Mn5Hg2S6Se (Imm2)

This crystal was built from Cd5Hg2S6Se (Imm2; itself made from CdS by substitution) by replacing Cd by Mn.

The geometry is from HSE06 (420 eV cutoff) under symmetry constraints. Values from r2SCAN and the machine-learned potential PET-OMat-S follow a separate relaxation.

Computing times, on virtual CPUs of a shared AMD EPYC server
Method | k-points | One run
HSE06 | 6×6×6 | 2.2 min on 16 CPUs
r2SCAN | 8×8×8 | 2.3 min on 8 CPUs
r2SCAN (second run) | 8×8×8 | 2 min on 4 CPUs
PET-OMat-S | n/a | under 1 s on 1 CPU
One run is the wall time to compute the 14-atom cell from scratch, at fixed geometry with those k-points, plus any analysis of its bands, orbitals and charges, which differs between methods. Semilocal runs correct the energies, forces and stresses of HSE06 for a coarse k-mesh, and a single run's time leaves them out.

Spin-orbit coupling is left out of the properties listed below, though the crystal holds Hg. The formation energy's elemental references include antiferromagnetic fcc Mn and the S8 molecule. Bulk Mn5Hg2S6Se was computed with parallel spins. At its relaxed geometry under PBEsol, the lower of two antiparallel starts ends about 300 meV per magnetic atom lower, so the moment, gap and stability given are not the ground state's.

data_Mn5Hg2S6Se
_symmetry_space_group_name_H-M 'Imm2'
_symmetry_Int_Tables_number 44
_cell_length_a 4.103
_cell_length_b 4.103
_cell_length_c 40.236
_cell_angle_alpha 90
_cell_angle_beta 90
_cell_angle_gamma 90
loop_
_atom_site_label
_atom_site_fract_x
_atom_site_fract_y
_atom_site_fract_z
S1 0.5 0 0.1076
S2 0 0.5 0.1759
S3 0.5 0 0.2443
S4 0.5 0 0.3957
S5 0 0.5 0.4717
S6 0 0.5 0.0392
Se1 0 0.5 0.3161
Mn1 0 0 0.005
Mn2 0 0 0.5733
Mn3 0 0 0.1417
Mn4 0 0 0.71
Mn5 0 0 0.2784
Hg1 0 0 0.8577
Hg2 0 0 0.4335

Property | HSE06 | r2SCAN | PET-OMat-S
Band gap (eV) | 1.11 | 0.18 | n/a
Formation energy (eV/atom) | −0.885 | −0.810 | −0.403
Spin moment per atom (μB) | 1.79 | 1.79 | n/a
Volume per atom (Å³) | 24.19 | 23.84 | 24.15
Bulk modulus (GPa) | n/a | n/a | 54

At 0 K, PET-OMat-S finds no imaginary vibration in a supercell of 56 atoms.